Relaxed structures: MgSe

The amount of Ir in MgSe was varied, by putting it in place of one Mg atom in cells of 72, 48 and 32 atoms. In each cell the atoms and the lattice relaxed.

Ir substituting for Mg in MgSe (P63mc), 2.78% Ir, spin-polarized, relaxed in HSE06:
{"group": "P3m1", "cell": {"a": 12.673, "c": 13.628}, "sites": [["Ir", "1a", 0, 0, 0.5015], ["Mg", "1a", 0, 0, 0.9984], ["Mg", "1b", "1/3", "2/3", 0.0001], ["Mg", "1b", "1/3", "2/3", 0.4999], ["Mg", "1c", "2/3", "1/3", 0.5002], ["Mg", "1c", "2/3", "1/3", 0.9999], ["Mg", "3d", 0.1102, 0.2205, 0.2502], ["Mg", "3d", 0.1111, 0.5555, 0.2502], ["Mg", "3d", 0.1112, 0.5556, 0.7501], ["Mg", "3d", 0.1113, 0.2226, 0.7484], ["Mg", "3d", 0.4443, 0.2222, 0.2496], ["Mg", "3d", 0.4444, 0.2222, 0.7502], ["Mg", "6e", 0.0002, 0.3331, 0], ["Mg", "6e", 0.3327, 0.0008, 0.5001], ["Se", "1a", 0, 0, 0.1873], ["Se", "1a", 0, 0, 0.6866], ["Se", "1b", "1/3", "2/3", 0.1896], ["Se", "1b", "1/3", "2/3", 0.6894], ["Se", "1c", "2/3", "1/3", 0.1892], ["Se", "1c", "2/3", "1/3", 0.6896], ["Se", "3d", 0.1085, 0.217, 0.4405], ["Se", "3d", 0.1107, 0.5554, 0.4397], ["Se", "3d", 0.1111, 0.5555, 0.9396], ["Se", "3d", 0.1111, 0.2222, 0.9381], ["Se", "3d", 0.4443, 0.2221, 0.9397], ["Se", "3d", 0.4448, 0.2224, 0.439], ["Se", "6e", 0.0004, 0.3332, 0.1896], ["Se", "6e", 0.3337, 0.0002, 0.6893]]}

Ir substituting for Mg in MgSe (P63mc), 2.78% Ir, spin-polarized, relaxed in PBEsol:
{"group": "P3m1", "cell": {"a": 12.642, "c": 13.564}, "sites": [["Ir", "1a", 0, 0, 0.5019], ["Mg", "1a", 0, 0, 0.9976], ["Mg", "1b", "1/3", "2/3", 0.4997], ["Mg", "1b", "1/3", "2/3", 0], ["Mg", "1c", "2/3", "1/3", 0.5002], ["Mg", "1c", "2/3", "1/3", 0.9996], ["Mg", "3d", 0.1099, 0.2198, 0.2506], ["Mg", "3d", 0.1111, 0.5556, 0.2502], ["Mg", "3d", 0.1112, 0.2224, 0.7476], ["Mg", "3d", 0.1112, 0.5556, 0.7499], ["Mg", "3d", 0.4443, 0.2221, 0.7501], ["Mg", "3d", 0.4443, 0.2221, 0.2493], ["Mg", "6e", 0.0003, 0.333, 0.9999], ["Mg", "6e", 0.3322, 0.0008, 0.4998], ["Se", "1a", 0, 0, 0.1867], ["Se", "1a", 0, 0, 0.6845], ["Se", "1b", "1/3", "2/3", 0.1898], ["Se", "1b", "1/3", "2/3", 0.6896], ["Se", "1c", "2/3", "1/3", 0.1893], ["Se", "1c", "2/3", "1/3", 0.69], ["Se", "3d", 0.1068, 0.2136, 0.4417], ["Se", "3d", 0.1106, 0.5553, 0.44], ["Se", "3d", 0.111, 0.5555, 0.9399], ["Se", "3d", 0.1111, 0.2222, 0.9377], ["Se", "3d", 0.4442, 0.2221, 0.94], ["Se", "3d", 0.4449, 0.2224, 0.439], ["Se", "6e", 0.0006, 0.3331, 0.1901], ["Se", "6e", 0.3338, 0.0002, 0.6893]]}

Ir substituting for Mg in MgSe (P63mc), 2.78% Ir, spin-polarized, relaxed in r2SCAN:
{"group": "P3m1", "cell": {"a": 12.654, "c": 13.627}, "sites": [["Ir", "1a", 0, 0, 0.5015], ["Mg", "1a", 0, 0, 0.9984], ["Mg", "1b", "1/3", "2/3", 0.0002], ["Mg", "1b", "1/3", "2/3", 0.4999], ["Mg", "1c", "2/3", "1/3", 0], ["Mg", "1c", "2/3", "1/3", 0.5002], ["Mg", "3d", 0.1102, 0.2204, 0.2503], ["Mg", "3d", 0.1111, 0.5555, 0.2503], ["Mg", "3d", 0.1112, 0.5556, 0.7501], ["Mg", "3d", 0.1113, 0.2226, 0.7484], ["Mg", "3d", 0.4443, 0.2221, 0.2497], ["Mg", "3d", 0.4444, 0.2222, 0.7503], ["Mg", "6e", 0.0002, 0.3331, 0.0001], ["Mg", "6e", 0.3328, 0.0008, 0.5002], ["Se", "1a", 0, 0, 0.1872], ["Se", "1a", 0, 0, 0.6866], ["Se", "1b", "1/3", "2/3", 0.1895], ["Se", "1b", "1/3", "2/3", 0.6893], ["Se", "1c", "2/3", "1/3", 0.1892], ["Se", "1c", "2/3", "1/3", 0.6895], ["Se", "3d", 0.1086, 0.2172, 0.4405], ["Se", "3d", 0.1107, 0.5554, 0.4396], ["Se", "3d", 0.1111, 0.5555, 0.9395], ["Se", "3d", 0.1111, 0.2222, 0.9379], ["Se", "3d", 0.4443, 0.2222, 0.9396], ["Se", "3d", 0.4448, 0.2224, 0.4389], ["Se", "6e", 0.0004, 0.3331, 0.1895], ["Se", "6e", 0.3337, 0.0002, 0.6892]]}

Ir substituting for Mg in MgSe (P63mc), 4.17% Ir, spin-polarized, relaxed in HSE06:
{"group": "R3", "cell": {"a": 14.624, "c": 20.446}, "sites": [["Ir", "3a", 0, 0, 0.4986], ["Mg", "3a", 0, 0, 0.1667], ["Mg", "3a", 0, 0, 0.8348], ["Mg", "9b", 0, 0.4992, 0.5001], ["Mg", "9b", 0.0001, 0.167, 0.3338], ["Mg", "9b", 0.0001, 0.6668, 0.6667], ["Mg", "9b", 0.0002, 0.1653, 0.6666], ["Mg", "9b", 0.0015, 0.5016, 0.1662], ["Mg", "9b", 0.1665, 0.4996, 0.6669], ["Mg", "9b", 0.1666, 0.8318, 0.1666], ["Se", "3a", 0, 0, 0.0404], ["Se", "3a", 0, 0, 0.3752], ["Se", "3a", 0, 0, 0.7088], ["Se", "9b", 0.0001, 0.5001, 0.7072], ["Se", "9b", 0.0001, 0.1626, 0.5396], ["Se", "9b", 0.0001, 0.666, 0.5405], ["Se", "9b", 0.0006, 0.5001, 0.3738], ["Se", "9b", 0.0011, 0.1676, 0.2074], ["Se", "9b", 0.1663, 0.4984, 0.5407], ["Se", "9b", 0.1669, 0.334, 0.3733]]}

Ir substituting for Mg in MgSe (P63mc), 4.17% Ir, spin-polarized, relaxed in PBEsol:
{"group": "R3", "cell": {"a": 14.583, "c": 20.353}, "sites": [["Ir", "3a", 0, 0, 0.4981], ["Mg", "3a", 0, 0, 0.1667], ["Mg", "3a", 0, 0, 0.8355], ["Mg", "9b", 0, 0.499, 0.5002], ["Mg", "9b", 0.0001, 0.1669, 0.334], ["Mg", "9b", 0.0001, 0.6667, 0.6668], ["Mg", "9b", 0.0003, 0.1648, 0.6664], ["Mg", "9b", 0.0024, 0.5021, 0.1661], ["Mg", "9b", 0.1664, 0.4993, 0.6671], ["Mg", "9b", 0.167, 0.8313, 0.1669], ["Se", "3a", 0, 0, 0.0402], ["Se", "3a", 0, 0, 0.3764], ["Se", "3a", 0, 0, 0.7094], ["Se", "9b", 0.0002, 0.1599, 0.539], ["Se", "9b", 0.0002, 0.6659, 0.5404], ["Se", "9b", 0.0009, 0.5003, 0.3737], ["Se", "9b", 0.0015, 0.1679, 0.2073], ["Se", "9b", 0.1661, 0.4977, 0.5407], ["Se", "9b", 0.1666, 0.8333, 0.0406], ["Se", "9b", 0.1668, 0.3342, 0.373]]}

Ir substituting for Mg in MgSe (P63mc), 4.17% Ir, spin-polarized, relaxed in r2SCAN:
{"group": "R3", "cell": {"a": 14.601, "c": 20.447}, "sites": [["Ir", "3a", 0, 0, 0.4983], ["Mg", "3a", 0, 0, 0.1667], ["Mg", "3a", 0, 0, 0.8347], ["Mg", "9b", 0, 0.4992, 0.5001], ["Mg", "9b", 0.0001, 0.6668, 0.6666], ["Mg", "9b", 0.0001, 0.1671, 0.3338], ["Mg", "9b", 0.0002, 0.1653, 0.6665], ["Mg", "9b", 0.0016, 0.5016, 0.1661], ["Mg", "9b", 0.1665, 0.4996, 0.6668], ["Mg", "9b", 0.1666, 0.8317, 0.1665], ["Se", "3a", 0, 0, 0.0405], ["Se", "3a", 0, 0, 0.375], ["Se", "3a", 0, 0, 0.7088], ["Se", "9b", 0.0001, 0.5001, 0.7072], ["Se", "9b", 0.0001, 0.1625, 0.5397], ["Se", "9b", 0.0001, 0.666, 0.5406], ["Se", "9b", 0.0006, 0.5001, 0.3739], ["Se", "9b", 0.0012, 0.1677, 0.2074], ["Se", "9b", 0.1664, 0.4984, 0.5408], ["Se", "9b", 0.1669, 0.334, 0.3734]]}

Ir substituting for Mg in MgSe (P63mc), 6.25% Ir, spin-polarized, relaxed in HSE06:
32
Lattice="0 -7.3066 -6.8171 0 7.3078 -6.8184 8.4374 -0.0006 6.8178" pbc="T T T"
Se 0 2.436 -11.085
Mg 0 -2.429 -10.248
Mg 2.092 1.231 -10.221
Se 0 -2.446 -7.666
Se 4.199 -2.423 -7.643
Se 2.059 1.254 -7.627
Se 0 4.816 -7.627
Mg 0 -4.883 -6.841
Mg 2.083 -1.204 -6.812
Mg 6.324 -1.236 -6.814
Ir 0 2.441 -6.788
Mg 4.212 2.447 -6.815
Se 0 2.434 -4.266
Se 4.211 -4.872 -4.232
Se 2.104 -1.226 -4.232
Se 6.325 -1.207 -4.234
Se 4.226 2.436 -4.233
Se 2.113 6.1 -4.235
Mg 0 -2.456 -3.402
Mg 4.221 -2.435 -3.407
Mg 2.115 1.212 -3.424
Mg 6.346 1.23 -3.403
Mg 4.216 4.873 -3.407
Se 6.318 -6.104 -0.839
Se 4.238 -2.423 -0.825
Se 2.119 1.204 -0.839
Se 6.378 1.253 -0.809
Mg 2.114 -1.236 0.004
Mg 6.354 -1.205 0.005
Mg 4.225 2.447 0.003
Se 6.334 -1.227 2.585
Mg 6.322 1.212 3.394

Ir substituting for Mg in MgSe (P63mc), 6.25% Ir, spin-polarized, relaxed in PBEsol:
32
Lattice="0 -7.2815 -6.7858 0 7.2818 -6.7861 8.41 -0.0001 6.7859" pbc="T T T"
Se 0 2.427 -11.041
Mg 0 -2.421 -10.212
Mg 2.08 1.23 -10.168
Se 0 -2.439 -7.638
Se 4.18 -2.41 -7.605
Se 2.026 1.269 -7.575
Se 0 4.758 -7.572
Mg 0 -4.869 -6.819
Mg 2.068 -1.193 -6.78
Mg 6.306 -1.24 -6.784
Ir 0 2.423 -6.751
Mg 4.198 2.44 -6.784
Se 0 2.426 -4.275
Se 4.195 -4.855 -4.21
Se 2.093 -1.226 -4.208
Se 6.304 -1.198 -4.213
Se 4.215 2.426 -4.21
Se 2.106 6.083 -4.213
Mg 0 -2.455 -3.377
Mg 4.209 -2.425 -3.391
Mg 2.106 1.208 -3.416
Mg 6.33 1.23 -3.382
Mg 4.201 4.857 -3.392
Se 6.296 -6.088 -0.84
Se 4.23 -2.41 -0.819
Se 2.114 1.194 -0.84
Se 6.384 1.269 -0.79
Mg 2.104 -1.24 0.002
Mg 6.342 -1.193 0.006
Mg 4.212 2.44 0.002
Se 6.317 -1.226 2.578
Mg 6.304 1.208 3.37

Ir substituting for Mg in MgSe (P63mc), 6.25% Ir, spin-polarized, relaxed in r2SCAN:
32
Lattice="0 -7.2927 -6.8169 0 7.2943 -6.8186 8.4224 -0.0008 6.8178" pbc="T T T"
Se 0 2.432 -11.086
Mg 0 -2.423 -10.247
Mg 2.088 1.229 -10.221
Se 0 -2.441 -7.668
Se 4.191 -2.417 -7.645
Se 2.056 1.253 -7.629
Se 0 4.806 -7.63
Mg 0 -4.874 -6.84
Mg 2.078 -1.201 -6.811
Mg 6.312 -1.234 -6.812
Ir 0 2.435 -6.782
Mg 4.205 2.444 -6.813
Se 0 2.429 -4.263
Se 4.204 -4.862 -4.234
Se 2.1 -1.224 -4.235
Se 6.313 -1.205 -4.236
Se 4.219 2.431 -4.235
Se 2.109 6.088 -4.237
Mg 0 -2.451 -3.402
Mg 4.214 -2.43 -3.405
Mg 2.113 1.209 -3.422
Mg 6.334 1.228 -3.403
Mg 4.209 4.864 -3.406
Se 6.307 -6.093 -0.84
Se 4.231 -2.418 -0.827
Se 2.116 1.201 -0.841
Se 6.366 1.252 -0.811
Mg 2.111 -1.235 0.006
Mg 6.344 -1.202 0.007
Mg 4.218 2.443 0.005
Se 6.322 -1.225 2.583
Mg 6.31 1.208 3.396
